Li3PSeS3 (Ama2)

This crystal was modelled from Li3PS4 (I-42m) by replacing 25% of the S by Se in an ordered pattern, then rearranging the Se and S atoms into a pattern of space group Ama2.

Method
We optimised the atoms and lattice with plane-wave PBE in VASP, keeping the symmetry. We then ran the hybrid HSE06 (VASP) on the result. For comparison we relaxed it with the machine-learned potential MACE-MPA-0+D3(BJ).

Computing times, on virtual CPUs of a shared server
Method | k-points | One run
PBE (VASP) | 4×4×3 | 3.5 min on 1 CPU
LAK (VASP) | 4×4×3 | 4.8 min on 1 CPU
HSE06 (VASP) | 2×2×2 | 5 min on 1 CPU
MACE-MPA-0+D3(BJ) | n/a | under 1 s on 1 CPU
One run is the wall time to compute the 16-atom cell from scratch, at fixed geometry with those k-points, plus any analysis of its bands, orbitals and charges, which differs between methods.

The formation energy's elemental references include orthorhombic P and the S8 molecule.

Structure
data_Li3PSeS3
_symmetry_space_group_name_H-M 'Ama2'
_symmetry_Int_Tables_number 40
_cell_length_a 8.024
_cell_length_b 8.027
_cell_length_c 10.286
_cell_angle_alpha 90
_cell_angle_beta 90
_cell_angle_gamma 90
loop_
_atom_site_label
_atom_site_fract_x
_atom_site_fract_y
_atom_site_fract_z
Li1 0.25 0.2595 0.2501
Li2 0 0 0.9788
Li3 0 0 0.4983
P1 0.25 0.2496 0.7463
S1 0.5396 0.2468 0.362
Se1 0.75 0.0256 0.1195
S2 0.25 0.038 0.6315

Properties
Property | PBE | HSE06 | MACE-MPA-0+D3(BJ)
Band gap (eV) | 2.43 | 3.52 | n/a
Formation energy (eV/atom) | −0.893 | n/a | −0.966
Volume per atom (Å³) | 20.70 | n/a | 19.25
Bulk modulus (GPa) | n/a | n/a | 34

In PBE the gap is direct in this ordered cell; the valence edge is mainly Se p; the conduction edge is mainly P s, S p and Se p.

Stability
At 0 K, MACE-MPA-0+D3(BJ) finds no imaginary vibration in a supercell of 64 atoms. In PBE another ordering, of space group Cm, lies 3 meV/atom lower.